Crystal record: CaPbZrTiO6 (Pm)

This crystal was built from CaPbTi2O6 (Pmm2; itself made from PbTiO3 by substitution) by replacing 50% of the Ti by Zr in an ordered pattern.

Structure relaxed by PBEsol in the program VASP. Also run on that structure: the hybrid HSE06 (VASP).

Computing times, on virtual CPUs of a shared server
Method | k-points | One run
PBEsol (VASP) | 7×3×6 | not given
LDA+U (SIESTA) | 7×3×6 | 3 min on 4 CPUs
r2SCAN (VASP) | 7×3×6 | not given
HSE06 (VASP) | 4×2×3 | not given
One run is the wall time to compute the 10-atom cell from scratch, at fixed geometry with those k-points, plus any analysis of its bands, orbitals and charges, which differs between methods.

The HSE06 k-mesh misses a band edge, which was reached by a step of 0.14 eV along the PBEsol bands. Spin-orbit coupling is left out of the properties listed below, though the crystal holds Pb. A static permittivity above about 25 can be sensitive to the pseudopotential for Ti. Programs then differ by 10 to 40%, and two that agree can share an error.

{"space_group": "Pm (No. 6)", "abc_angstrom": [4.308, 3.928, 7.87], "angles": [90, 90.22, 90], "sites": [["O", "1a", 0.5381, 0, 0.7529], ["O", "1b", 0.5153, 0.5, 0.0116], ["O", "1b", 0.9777, 0.5, 0.7812], ["O", "1a", 0.5072, 0, 0.2478], ["O", "1b", 0.519, 0.5, 0.4883], ["O", "1b", 0.0057, 0.5, 0.2331], ["Ca", "1a", 0.8493, 0, 0.0052], ["Zr", "1b", 0.4286, 0.5, 0.7526], ["Ti", "1b", 0.4157, 0.5, 0.2426], ["Pb", "1a", 0.8628, 0, 0.4847]]}

At 0 K, PBEsol finds no imaginary vibration at the zone centre, though the machine-learned potential MACE-MPA-0 finds it unstable, with imaginary vibration in a supercell of 40 atoms (down to 35i cm⁻¹).

Property | PBEsol | HSE06
Band gap (eV) | 2.83 | 4.35
Formation energy (eV/atom) | −2.872 | n/a
Volume per atom (Å³) | 13.32 | n/a
Mean static permittivity | 40.6 | n/a

In PBEsol the gap is indirect; the valence edge is mainly O p; the conduction edge is mainly Ti d. The machine-learned potential MACE-MPA-0 disagrees on the volume per atom, giving 14.68 Å³.